Relaxed structures: YVO4

In YVO4, one Y atom in 4 was replaced by Na or Nb. All runs used one cell of 24 atoms, in which the atoms and the lattice relaxed.

Na substituting for Y in YVO4 (C2/c), 1 in 4, spin-polarized, relaxed in r2SCAN (VASP):
24
Lattice="-2.5287 -2.5129 -5.6304 2.5287 2.5129 -5.6304 5.0742 -5.0425 0" pbc="T T T"
V 2.562 -2.546 -11.251
O 1.326 -1.783 -10.369
O 3.875 -3.277 -10.339
Na 0.004 -2.517 -8.438
Y 5.07 -2.525 -8.442
V 2.533 -0.004 -8.441
O 3.259 -3.731 -7.55
O 1.851 -1.215 -7.464
O 0.784 -3.832 -6.522
O 5.784 -3.729 -6.542
O 4.356 -1.322 -6.542
O -0.776 -1.202 -6.522
V 5.05 -5.018 -5.621
Y -2.486 -2.55 -5.631
Y 2.494 -2.484 -5.631
O 3.736 -4.287 -4.709
O 1.212 -0.738 -4.739
O 6.293 -3.198 -3.809
O 3.847 -1.852 -3.809
O 1.306 -3.256 -3.718
O -1.298 -1.779 -3.718
V 5.07 -2.525 -2.833
O 4.352 -3.833 -1.92
O 0.686 -1.307 -1.833

Na substituting for Y in YVO4 (C2/c), 1 in 4, spin-polarized, relaxed in PBEsol (Quantum ESPRESSO) (doubtful):
24
Lattice="-2.5164 -2.4909 -5.594 2.5164 2.4909 -5.594 5.0682 -5.0173 0" pbc="T T T"
V 2.556 -2.537 -11.171
O 3.88 -3.273 -10.265
O 1.323 -1.769 -10.308
Na 0.009 -2.5 -8.387
Y 5.059 -2.517 -8.38
O 3.249 -3.696 -7.505
O 1.842 -1.206 -7.411
O 0.804 -3.826 -6.479
O 5.777 -3.707 -6.497
O 4.342 -1.328 -6.497
O -0.787 -1.174 -6.479
V 5.047 -4.989 -5.577
Y -2.465 -2.529 -5.598
Y 2.482 -2.47 -5.598
O 3.722 -4.253 -4.671
O 1.211 -0.74 -4.714
O 6.277 -3.174 -3.797
O 3.841 -1.861 -3.797
O 1.308 -3.247 -3.695
O -1.29 -1.753 -3.695
V 0.009 -2.5 -2.796
V 5.059 -2.517 -2.809
O 4.353 -3.829 -1.911
O 0.692 -1.303 -1.817

Nb substituting for Y in YVO4 (C2/c), 1 in 4, spin-polarized, relaxed in r2SCAN (VASP):
24
Lattice="-2.482 -2.4678 -5.5019 2.482 2.4678 -5.5019 5.0053 -4.9767 0" pbc="T T T"
O 3.64 -3.384 -10.057
O 1.169 -1.768 -10.098
Y 4.995 -2.499 -8.243
O 1.566 -1.462 -7.533
O 3.29 -3.722 -7.314
O 5.871 -3.809 -6.444
O 0.699 -3.676 -6.387
O -0.678 -1.28 -6.387
O 4.119 -1.188 -6.444
Y -2.442 -2.459 -5.512
Y 2.463 -2.497 -5.512
V 0.032 0.003 -5.48
V 4.953 -0.024 -5.48
O 3.868 -4.081 -4.555
O 1.334 -0.72 -4.596
O 1.263 -3.305 -3.694
O -1.243 -1.651 -3.694
O 6.471 -3.433 -3.473
O 3.519 -1.564 -3.473
V 0.01 -2.478 -2.782
V 4.995 -2.499 -2.775
Nb 2.492 -0.01 -2.767
O 0.936 -1.027 -2.031
O 4.218 -3.743 -1.812

Nb substituting for Y in YVO4 (C2/c), 1 in 4, spin-polarized, relaxed in PBEsol (Quantum ESPRESSO) (doubtful: it relaxed to a cell whose proportions differ from the given one's by over 8%):
24
Lattice="-2.4647 -2.4317 -5.42 2.4647 2.4317 -5.42 5.017 -4.9508 0" pbc="T T T"
V 2.486 -2.462 -10.795
O 3.666 -3.383 -9.893
O 1.152 -1.764 -9.913
Y 4.995 -2.497 -8.121
O 1.609 -1.408 -7.391
O 3.268 -3.727 -7.206
O 5.849 -3.789 -6.355
O 4.141 -1.206 -6.355
O 0.694 -3.612 -6.318
O -0.65 -1.295 -6.318
Y 2.473 -2.467 -5.43
Y -2.43 -2.441 -5.43
V 0.023 -0.014 -5.375
O 3.859 -4.043 -4.473
O 1.357 -0.712 -4.493
O 1.232 -3.288 -3.667
O -1.188 -1.619 -3.667
O 6.451 -3.395 -3.438
O 3.539 -1.6 -3.438
V 4.995 -2.497 -2.786
V 0.022 -2.454 -2.733
Nb 2.487 -0.022 -2.727
O 0.9 -1.068 -1.971
O 4.258 -3.699 -1.786
